Relaxed structures: SiO2

In SiO2, every Si atom was replaced by Ti, Ge or Sn. Each began in the structure of SiO2, and the atoms and the lattice relaxed within its symmetry.

TiO2 (P63/mmc), relaxed in PBEsol (Quantum ESPRESSO):
{"group": "P6_3/mmc", "cell": {"a": 5.89, "c": 9.603}, "sites": [["O", "2c", "1/3", "2/3", 0.25], ["O", "6g", 0, 0.5, 0], ["Ti", "4f", "1/3", "2/3", 0.0623]]}
